Relaxed structures: K2AgCuTe2

In K2AgCuTe2, every K atom was replaced by Na, Rb or Cs. Each began in the structure of K2AgCuTe2, and the atoms and the lattice relaxed within its symmetry.

K2AgCuTe2 (P-6m2), relaxed in PBEsol (VASP):
{"group": "P-6m2", "cell": {"a": 4.579, "c": 9.787}, "sites": [["Ag", "1c", "1/3", "2/3", 0], ["Cu", "1f", "2/3", "1/3", 0.5], ["K", "2g", 0, 0, 0.2515], ["Te", "1d", "1/3", "2/3", 0.5], ["Te", "1e", "2/3", "1/3", 0]]}

K2AgCuTe2 (P-6m2), relaxed in mBEEF (VASP):
{"group": "P-6m2", "cell": {"a": 4.621, "c": 10.019}, "sites": [["Ag", "1c", "1/3", "2/3", 0], ["Cu", "1f", "2/3", "1/3", 0.5], ["K", "2g", 0, 0, 0.2515], ["Te", "1d", "1/3", "2/3", 0.5], ["Te", "1e", "2/3", "1/3", 0]]}

K2AgCuTe2 (P-6m2), relaxed in HSE06 (VASP):
{"group": "P-6m2", "cell": {"a": 4.66, "c": 9.948}, "sites": [["Ag", "1c", "1/3", "2/3", 0], ["Cu", "1f", "2/3", "1/3", 0.5], ["K", "2g", 0, 0, 0.2516], ["Te", "1d", "1/3", "2/3", 0.5], ["Te", "1e", "2/3", "1/3", 0]]}

K2AgCuTe2 (P-6m2), relaxed in r2SCAN50 (VASP):
{"group": "P-6m2", "cell": {"a": 4.646, "c": 9.728}, "sites": [["Ag", "1c", "1/3", "2/3", 0], ["Cu", "1f", "2/3", "1/3", 0.5], ["K", "2g", 0, 0, 0.2514], ["Te", "1d", "1/3", "2/3", 0.5], ["Te", "1e", "2/3", "1/3", 0]]}

K2AgCuTe2 (P-6m2), relaxed in AM05 (SIESTA):
{"group": "P-6m2", "cell": {"a": 4.625, "c": 9.626}, "sites": [["Ag", "1c", "1/3", "2/3", 0], ["Cu", "1f", "2/3", "1/3", 0.5], ["K", "2g", 0, 0, 0.2517], ["Te", "1d", "1/3", "2/3", 0.5], ["Te", "1e", "2/3", "1/3", 0]]}

Na2AgCuTe2 (P-6m2), unstable to distortion according to a learned potential, relaxed in PBEsol (VASP):
{"group": "P-6m2", "cell": {"a": 4.546, "c": 8.277}, "sites": [["Ag", "1c", "1/3", "2/3", 0], ["Cu", "1f", "2/3", "1/3", 0.5], ["Na", "2g", 0, 0, 0.2518], ["Te", "1d", "1/3", "2/3", 0.5], ["Te", "1e", "2/3", "1/3", 0]]}

Na2AgCuTe2 (P-6m2), unstable to distortion according to a learned potential, relaxed in mBEEF (VASP):
{"group": "P-6m2", "cell": {"a": 4.55, "c": 8.498}, "sites": [["Ag", "1c", "1/3", "2/3", 0], ["Cu", "1f", "2/3", "1/3", 0.5], ["Na", "2g", 0, 0, 0.247], ["Te", "1d", "1/3", "2/3", 0.5], ["Te", "1e", "2/3", "1/3", 0]]}

Na2AgCuTe2 (P-6m2), unstable to distortion according to a learned potential, relaxed in HSE06 (VASP):
{"group": "P-6m2", "cell": {"a": 4.608, "c": 8.388}, "sites": [["Ag", "1c", "1/3", "2/3", 0], ["Cu", "1f", "2/3", "1/3", 0.5], ["Na", "2g", 0, 0, 0.2518], ["Te", "1d", "1/3", "2/3", 0.5], ["Te", "1e", "2/3", "1/3", 0]]}

Na2AgCuTe2 (P-6m2), unstable to distortion according to a learned potential, relaxed in r2SCAN50 (VASP):
{"group": "P-6m2", "cell": {"a": 4.6, "c": 8.143}, "sites": [["Ag", "1c", "1/3", "2/3", 0], ["Cu", "1f", "2/3", "1/3", 0.5], ["Na", "2g", 0, 0, 0.2512], ["Te", "1d", "1/3", "2/3", 0.5], ["Te", "1e", "2/3", "1/3", 0]]}

Rb2AgCuTe2 (P-6m2), relaxed in PBEsol (VASP):
{"group": "P-6m2", "cell": {"a": 4.6, "c": 10.436}, "sites": [["Ag", "1c", "1/3", "2/3", 0], ["Cu", "1f", "2/3", "1/3", 0.5], ["Rb", "2g", 0, 0, 0.2514], ["Te", "1d", "1/3", "2/3", 0.5], ["Te", "1e", "2/3", "1/3", 0]]}

Rb2AgCuTe2 (P-6m2), relaxed in mBEEF (VASP):
{"group": "P-6m2", "cell": {"a": 4.652, "c": 10.72}, "sites": [["Ag", "1c", "1/3", "2/3", 0], ["Cu", "1f", "2/3", "1/3", 0.5], ["Rb", "2g", 0, 0, 0.2514], ["Te", "1d", "1/3", "2/3", 0.5], ["Te", "1e", "2/3", "1/3", 0]]}

Rb2AgCuTe2 (P-6m2), relaxed in r2SCAN50 (VASP):
{"group": "P-6m2", "cell": {"a": 4.667, "c": 10.386}, "sites": [["Ag", "1c", "1/3", "2/3", 0], ["Cu", "1f", "2/3", "1/3", 0.5], ["Rb", "2g", 0, 0, 0.2513], ["Te", "1d", "1/3", "2/3", 0.5], ["Te", "1e", "2/3", "1/3", 0]]}

Cs2AgCuTe2 (P-6m2), relaxed in r2SCAN (VASP):
{"group": "P-6m2", "cell": {"a": 4.683, "c": 11.383}, "sites": [["Ag", "1c", "1/3", "2/3", 0], ["Cs", "2g", 0, 0, 0.2511], ["Cu", "1f", "2/3", "1/3", 0.5], ["Te", "1d", "1/3", "2/3", 0.5], ["Te", "1e", "2/3", "1/3", 0]]}

Cs2AgCuTe2 (P-6m2), relaxed in mBEEF (VASP):
{"group": "P-6m2", "cell": {"a": 4.684, "c": 11.561}, "sites": [["Ag", "1c", "1/3", "2/3", 0], ["Cs", "2g", 0, 0, 0.2513], ["Cu", "1f", "2/3", "1/3", 0.5], ["Te", "1d", "1/3", "2/3", 0.5], ["Te", "1e", "2/3", "1/3", 0]]}

Cs2AgCuTe2 (P-6m2), relaxed in HSE06 (VASP):
{"group": "P-6m2", "cell": {"a": 4.711, "c": 11.395}, "sites": [["Ag", "1c", "1/3", "2/3", 0], ["Cs", "2g", 0, 0, 0.2513], ["Cu", "1f", "2/3", "1/3", 0.5], ["Te", "1d", "1/3", "2/3", 0.5], ["Te", "1e", "2/3", "1/3", 0]]}

Cs2AgCuTe2 (P-6m2), relaxed in r2SCAN50 (VASP):
{"group": "P-6m2", "cell": {"a": 4.687, "c": 11.235}, "sites": [["Ag", "1c", "1/3", "2/3", 0], ["Cs", "2g", 0, 0, 0.2512], ["Cu", "1f", "2/3", "1/3", 0.5], ["Te", "1d", "1/3", "2/3", 0.5], ["Te", "1e", "2/3", "1/3", 0]]}

Cs2AgCuTe2 (P-6m2), relaxed in AM05 (SIESTA):
{"group": "P-6m2", "cell": {"a": 4.662, "c": 11.023}, "sites": [["Ag", "1c", "1/3", "2/3", 0], ["Cs", "2g", 0, 0, 0.2519], ["Cu", "1f", "2/3", "1/3", 0.5], ["Te", "1d", "1/3", "2/3", 0.5], ["Te", "1e", "2/3", "1/3", 0]]}

Rb2AgCuTe2 (P-6m2), held on the lattice of K2AgCuTe2, relaxed in PBEsol (VASP):
{"group": "P-6m2", "cell": {"a": 4.579, "c": 9.787}, "sites": [["Ag", "1c", "1/3", "2/3", 0], ["Cu", "1f", "2/3", "1/3", 0.5], ["Rb", "2g", 0, 0, 0.2518], ["Te", "1d", "1/3", "2/3", 0.5], ["Te", "1e", "2/3", "1/3", 0]]}

Rb2AgCuTe2 (P-6m2), held on the lattice of K2AgCuTe2, relaxed in mBEEF (VASP):
{"group": "P-6m2", "cell": {"a": 4.621, "c": 10.019}, "sites": [["Ag", "1c", "1/3", "2/3", 0], ["Cu", "1f", "2/3", "1/3", 0.5], ["Rb", "2g", 0, 0, 0.2517], ["Te", "1d", "1/3", "2/3", 0.5], ["Te", "1e", "2/3", "1/3", 0]]}

Rb2AgCuTe2 (P-6m2), held on the lattice of K2AgCuTe2, relaxed in HSE06 (VASP):
{"group": "P-6m2", "cell": {"a": 4.66, "c": 9.953}, "sites": [["Ag", "1c", "1/3", "2/3", 0], ["Cu", "1f", "2/3", "1/3", 0.5], ["Rb", "2g", 0, 0, 0.2517], ["Te", "1d", "1/3", "2/3", 0.5], ["Te", "1e", "2/3", "1/3", 0]]}

Rb2AgCuTe2 (P-6m2), held on the lattice of K2AgCuTe2, relaxed in r2SCAN50 (VASP):
{"group": "P-6m2", "cell": {"a": 4.641, "c": 9.667}, "sites": [["Ag", "1c", "1/3", "2/3", 0], ["Cu", "1f", "2/3", "1/3", 0.5], ["Rb", "2g", 0, 0, 0.2516], ["Te", "1d", "1/3", "2/3", 0.5], ["Te", "1e", "2/3", "1/3", 0]]}
